Relaxed structures: GaAlN2

The crystal structure of GaAlN2 was changed from Pmn21 to Pm, P3m1 or P-4m2. The composition was held, and the atoms and the lattice relaxed within each structure's symmetry.

GaAlN2 (Pmn21), relaxed in LDA (ABINIT):
{"group": "Pmn2_1", "cell": {"a": 3.116, "b": 10.785, "c": 5.044}, "sites": [["Al", "2a", 0, 0.5395, 0.5035], ["Al", "2a", 0, 0.7051, 0.005], ["Ga", "2a", 0, 0.0439, 0.5084], ["Ga", "2a", 0, 0.2119, 0.0071], ["N", "2a", 0, 0.0427, 0.8888], ["N", "2a", 0, 0.214, 0.3908], ["N", "2a", 0, 0.5408, 0.8805], ["N", "2a", 0, 0.7028, 0.378]]}

GaAlN2 (Pmn21), relaxed in PBE (VASP):
{"group": "Pmn2_1", "cell": {"a": 3.173, "b": 10.984, "c": 5.137}, "sites": [["Al", "2a", 0, 0.5392, 0.5036], ["Al", "2a", 0, 0.7045, 0.0052], ["Ga", "2a", 0, 0.0442, 0.5082], ["Ga", "2a", 0, 0.2125, 0.0069], ["N", "2a", 0, 0.0429, 0.889], ["N", "2a", 0, 0.2151, 0.3917], ["N", "2a", 0, 0.5407, 0.8804], ["N", "2a", 0, 0.7017, 0.3772]]}

GaAlN2 (Pmn21), relaxed in r2SCAN (VASP):
{"group": "Pmn2_1", "cell": {"a": 3.148, "b": 10.894, "c": 5.09}, "sites": [["Al", "2a", 0, 0.5394, 0.5039], ["Al", "2a", 0, 0.7045, 0.0052], ["Ga", "2a", 0, 0.0444, 0.5077], ["Ga", "2a", 0, 0.2122, 0.0065], ["N", "2a", 0, 0.0427, 0.8889], ["N", "2a", 0, 0.2151, 0.3916], ["N", "2a", 0, 0.5406, 0.8808], ["N", "2a", 0, 0.702, 0.3775]]}

GaAlN2 (Pm), relaxed in LDA (ABINIT):
{"group": "Pm", "cell": {"a": 5.046, "b": 3.115, "c": 10.789, "beta": 90.01}, "sites": [["Al", "1a", 0.0002, 0, 0.1662], ["Al", "1a", 0.5003, 0, 0.8349], ["Al", "1b", 0.0006, 0.5, 0.9173], ["Al", "1b", 0.9995, 0.5, 0.4149], ["Ga", "1a", 0.4976, 0, 0.3329], ["Ga", "1a", 0.9988, 0, 0.6682], ["Ga", "1b", 0.4983, 0.5, 0.5841], ["Ga", "1b", 0.4984, 0.5, 0.0814], ["N", "1a", 0.1132, 0, 0.3324], ["N", "1a", 0.1257, 0, 0.8382], ["N", "1a", 0.6168, 0, 0.6711], ["N", "1a", 0.6275, 0, 0.1656], ["N", "1b", 0.1131, 0.5, 0.0837], ["N", "1b", 0.1166, 0.5, 0.5796], ["N", "1b", 0.6257, 0.5, 0.9126], ["N", "1b", 0.6278, 0.5, 0.4168]]}

GaAlN2 (Pm), relaxed in PBE (VASP):
{"group": "Pm", "cell": {"a": 5.139, "b": 3.172, "c": 10.988, "beta": 90.0}, "sites": [["Al", "1a", 0, 0, 0.1661], ["Al", "1a", 0.5003, 0, 0.8351], ["Al", "1b", 0.0006, 0.5, 0.9176], ["Al", "1b", 0.9993, 0.5, 0.4146], ["Ga", "1a", 0.4976, 0, 0.3328], ["Ga", "1a", 0.9989, 0, 0.6684], ["Ga", "1b", 0.4984, 0.5, 0.5842], ["Ga", "1b", 0.4985, 0.5, 0.0812], ["N", "1a", 0.112, 0, 0.3321], ["N", "1a", 0.1264, 0, 0.8391], ["N", "1a", 0.6161, 0, 0.672], ["N", "1a", 0.6286, 0, 0.1654], ["N", "1b", 0.1119, 0.5, 0.0838], ["N", "1b", 0.1161, 0.5, 0.5788], ["N", "1b", 0.6264, 0.5, 0.912], ["N", "1b", 0.6289, 0.5, 0.4169]]}

GaAlN2 (Pm), relaxed in r2SCAN (VASP):
{"group": "Pm", "cell": {"a": 5.093, "b": 3.145, "c": 10.896, "beta": 90.01}, "sites": [["Al", "1a", 0.0003, 0, 0.1662], ["Al", "1a", 0.5004, 0, 0.835], ["Al", "1b", 0.0008, 0.5, 0.9176], ["Al", "1b", 0.9991, 0.5, 0.4148], ["Ga", "1a", 0.4975, 0, 0.3326], ["Ga", "1a", 0.9988, 0, 0.6687], ["Ga", "1b", 0.4981, 0.5, 0.5842], ["Ga", "1b", 0.4989, 0.5, 0.0809], ["N", "1a", 0.1121, 0, 0.3322], ["N", "1a", 0.1265, 0, 0.8391], ["N", "1a", 0.6159, 0, 0.6718], ["N", "1a", 0.6286, 0, 0.1653], ["N", "1b", 0.1123, 0.5, 0.0838], ["N", "1b", 0.1157, 0.5, 0.5791], ["N", "1b", 0.6265, 0.5, 0.9119], ["N", "1b", 0.6285, 0.5, 0.4168]]}

GaAlN2 (P3m1), relaxed in LDA (ABINIT):
{"group": "P3m1", "cell": {"a": 3.115, "c": 5.048}, "sites": [["Al", "1a", 0, 0, 0.9994], ["Ga", "1c", "2/3", "1/3", 0.4972], ["N", "1a", 0, 0, 0.6271], ["N", "1c", "2/3", "1/3", 0.1127]]}

GaAlN2 (P-4m2), relaxed in LDA (ABINIT):
{"group": "P-4m2", "cell": {"a": 3.111, "c": 4.379}, "sites": [["Al", "1c", 0.5, 0.5, 0.5], ["Ga", "1a", 0, 0, 0], ["N", "2g", 0, 0.5, 0.2603]]}
